Relaxed structures: SbAs

The Sb and As atoms of SbAs were arranged in different patterns on the sites that they share. All patterns used one cell of 8 atoms, and the atoms and the lattice relaxed.

SbAs (R3m), relaxed in PBEsol (VASP):
{"group": "R3m", "cell": {"a": 4.057, "c": 10.572}, "sites": [["As", "3a", 0, 0, 0.2337], ["Sb", "3a", 0, 0, 0.7663]]}

SbAs (P2/m), relaxed in PBEsol (VASP):
{"group": "P2/m", "cell": {"a": 4.231, "b": 4.061, "c": 6.04, "beta": 95.38}, "sites": [["As", "2n", 0.0349, 0.5, 0.7101], ["Sb", "2m", 0.4718, 0, 0.7594]]}

SbAs (C2), relaxed in PBEsol (VASP):
{"group": "C2", "cell": {"a": 8.649, "b": 8.132, "c": 5.928, "beta": 95.07}, "sites": [["As", "4c", 0.0228, 0.7397, 0.7163], ["As", "4c", 0.2238, 0.511, 0.766], ["Sb", "4c", 0.0154, 0.2562, 0.7427], ["Sb", "4c", 0.2368, 0.9932, 0.7658]]}

SbAs (P21/m), relaxed in PBEsol (VASP):
{"group": "P2_1/m", "cell": {"a": 4.425, "b": 4.039, "c": 5.86, "beta": 94.9}, "sites": [["As", "2e", 0.1832, 0.75, 0.5129], ["Sb", "2e", 0.2657, 0.75, 0.9805]]}
